Relaxed structures: SrZrAs2

One point defect at a time was put into SrZrAs2: Sr vacancy; Zr-on-Sr antisite; Zr vacancy. The perfect cell has 28 atoms. Its lattice was held, and the atoms relaxed.

A neutral Sr vacancy in SrZrAs2 (R-3m), 28-atom cell, relaxed in PBEsol (GPAW):
{"group": "R-3", "cell": {"a": 10.525, "c": 21.082}, "sites": [["As", "6c", 0, 0, 0.2398], ["As", "18f", 0.0443, 0.8155, 0.903], ["As", "18f", 0.0486, 0.8108, 0.4285], ["Sr", "18f", 0.054, 0.8069, 0.6666], ["Zr", "3b", 0, 0, 0.5], ["Zr", "18f", 0.0451, 0.8073, 0.1677]]}

A neutral Zr-on-Sr antisite in SrZrAs2 (R-3m), 28-atom cell, relaxed in PBEsol (GPAW):
{"group": "R-3", "cell": {"a": 10.525, "c": 21.082}, "sites": [["As", "6c", 0, 0, 0.2366], ["As", "18f", 0.0417, 0.8187, 0.9096], ["As", "18f", 0.0507, 0.8105, 0.4291], ["Sr", "18f", 0.0504, 0.8115, 0.6671], ["Zr", "3a", 0, 0, 0], ["Zr", "3b", 0, 0, 0.5], ["Zr", "18f", 0.0433, 0.8041, 0.1673]]}

A neutral Zr vacancy in SrZrAs2 (R-3m), 28-atom cell, relaxed in PBEsol (GPAW):
{"group": "R-3", "cell": {"a": 10.525, "c": 21.082}, "sites": [["As", "6c", 0, 0, 0.2609], ["As", "18f", 0.0479, 0.8051, 0.9326], ["As", "18f", 0.0499, 0.8098, 0.4048], ["Sr", "3b", 0, 0, 0.5], ["Sr", "18f", 0.0477, 0.8116, 0.1639], ["Zr", "18f", 0.049, 0.8113, 0.6665]]}
